Computed properties of CaAu2Cu (R-3m)

This crystal was built from CaAu2Zn (R-3m) by replacing Zn by Cu.

How was it computed?
We optimised the atoms and lattice with plane-wave r2SCAN in our DFT code, keeping the symmetry. For comparison we relaxed it with the hybrid HSE06 (our DFT code).

Computing times, on virtual CPUs of a shared AMD EPYC server
Method | k-points | One run
r2SCAN (our DFT code) | 10×10×10 | 56 s on 1 CPU
mBEEF (VASP) | 10×10×10 | not given
r2SCAN+SOC (our DFT code) | 10×10×10 | 60 s on 2 CPUs
HSE06 (our DFT code) | 8×8×8 | 48 s on 4 CPUs
One run is the wall time to compute the 4-atom cell from scratch, at fixed geometry with those k-points, plus any analysis of its bands, orbitals and charges, which differs between methods.

The plasma energy is the unscreened one, from the bands' slopes on the Fermi surface, which was sampled on a fine grid of its own, and not on the k-mesh. It is not the plasmon's energy, which is shifted by transitions between bands. Among metals that have been measured, Drude fits to optical data mostly come within 10% of such values for simple and noble metals. They are up to about 40% lower for transition metals and their compounds, and lower still for strongly correlated ones. The mean over directions is a root mean square, and can be far from the value in any one direction: here the values in the basal plane and along c differ by a factor of up to 1.9. Spin-orbit coupling can matter with Au: in tests on metals with 5d elements, it lowered the plasma energy by 5% typically and 17% at most. The resistivity is only the part that phonons cause in a perfect, ordered crystal, by the Boltzmann equation with harmonic phonons and no thermal expansion. In tests, half of 74 compounds measured 1.1 to 2 times r2SCAN's value, or 1.2 to 2.1 times PBEsol's, in part from their defects. A quarter measured more, carbides often several times as much, and a few about a third less than was computed. Spin-orbit coupling is left out, and can matter with Au: in tests with Ta, W, Re, Ir and Pt, leaving it out put the resistivity 4 to 36% low. The mean over directions is the inverse of the mean conductivity, and is near a polycrystal's value. HSE06 tends to make a metal's bands too wide and its moments too large, so a GGA is often nearer to measurement.

What does the calculation predict?
Property | r2SCAN | HSE06
Formation energy (eV/atom) | −0.474 | −0.427
Volume per atom (Å³) | 20.63 | 21.08
Resistivity from phonons at 300 K (mean over directions), in μΩ cm | 10.7 | n/a
Drude plasma energy (mean over directions), in eV | 5.37 | n/a

It has no band gap in r2SCAN. It has none in HSE06 either.

What is known of its stability?
At 0 K, r2SCAN finds no imaginary vibration in a supercell of 256 atoms.

Where are the atoms?
The crystal is trigonal (R-3m). Its primitive cell in POSCAR format:
CaAu2Cu
1.0
2.2067 1.2741 4.8916
-2.2067 1.2741 4.8916
0 -2.5481 4.8916
Ca Cu Au
1 1 2
Direct
0 0 0
0.5 0.5 0.5
0.2111 0.2111 0.2111
0.7889 0.7889 0.7889